Relaxed structures: GeSiN2O

In GeSiN2O, every Ge atom was replaced by Ti or Hf. Each began in the structure of GeSiN2O, and the atoms and the lattice relaxed within its symmetry.

HfSiN2O (Cc), relaxed in PBEsol (VASP):
{"group": "Cc", "cell": {"a": 10.038, "b": 5.619, "c": 5.339, "beta": 91.42}, "sites": [["Hf", "4a", 0.1787, 0.2154, 0.7979], ["N", "4a", 0.2356, 0.095, 0.1497], ["N", "4a", 0.2723, 0.4554, 0.5307], ["O", "4a", 0.4868, 0.2826, 0.2602], ["Si", "4a", 0.3267, 0.3322, 0.2542]]}

HfSiN2O (Cc), held on the lattice of GeSiN2O, relaxed in PBEsol (VASP):
{"group": "Cc", "cell": {"a": 9.148, "b": 5.646, "c": 4.991, "beta": 90.69}, "sites": [["Hf", "4a", 0.326, 0.3012, 0.7807], ["N", "4a", 0.1828, 0.0839, 0.5801], ["N", "4a", 0.3085, 0.3561, 0.1836], ["O", "4a", 0.0165, 0.3138, 0.1894], ["Si", "4a", 0.1662, 0.1712, 0.259]]}
